Relaxed structures: Y4BiTe3

The Te and Bi atoms of Y4BiTe3 were arranged in different patterns on the sites that they share. All patterns used one cell of 16 atoms with 8 of these sites, and the atoms and the lattice relaxed.

Y4BiTe3 (Fmmm), relaxed in r2SCAN (VASP):
{"group": "Fmmm", "cell": {"a": 8.758, "b": 8.791, "c": 12.414}, "sites": [["Bi", "4a", 0, 0, 0], ["Te", "4b", 0, 0, 0.5], ["Te", "8f", 0.25, 0.25, 0.25], ["Y", "8e", 0.25, 0.25, 0], ["Y", "8i", 0, 0, 0.2498]]}

Y4BiTe3 (Fmmm), relaxed in PBEsol (VASP):
{"group": "Fmmm", "cell": {"a": 8.635, "b": 8.677, "c": 12.247}, "sites": [["Bi", "4a", 0, 0, 0], ["Te", "4b", 0, 0, 0.5], ["Te", "8f", 0.25, 0.25, 0.25], ["Y", "8e", 0.25, 0.25, 0], ["Y", "8i", 0, 0, 0.2509]]}

Y4BiTe3 (Pmmm), relaxed in r2SCAN (VASP):
{"group": "Pmmm", "cell": {"a": 4.4, "b": 6.204, "c": 8.753}, "sites": [["Bi", "1h", 0.5, 0.5, 0.5], ["Te", "1f", 0.5, 0.5, 0], ["Te", "2q", 0, 0, 0.2491], ["Y", "1b", 0.5, 0, 0], ["Y", "1d", 0.5, 0, 0.5], ["Y", "2r", 0, 0.5, 0.2502]]}

Y4BiTe3 (Pmmm), relaxed in PBEsol (VASP):
{"group": "Pmmm", "cell": {"a": 4.343, "b": 6.122, "c": 8.629}, "sites": [["Bi", "1h", 0.5, 0.5, 0.5], ["Te", "1f", 0.5, 0.5, 0], ["Te", "2q", 0, 0, 0.2495], ["Y", "1b", 0.5, 0, 0], ["Y", "1d", 0.5, 0, 0.5], ["Y", "2r", 0, 0.5, 0.2482]]}

Y4BiTe3 (P2/c), relaxed in PBEsol (VASP):
{"group": "P2/c", "cell": {"a": 7.5, "b": 8.634, "c": 7.51, "beta": 109.33}, "sites": [["Bi", "2f", 0.5, 0.1261, 0.25], ["Te", "2e", 0, 0.1243, 0.75], ["Te", "2e", 0, 0.3742, 0.25], ["Te", "2f", 0.5, 0.3761, 0.75], ["Y", "4g", 0.2454, 0.3762, 0.9986], ["Y", "4g", 0.2486, 0.1261, 0.4999]]}
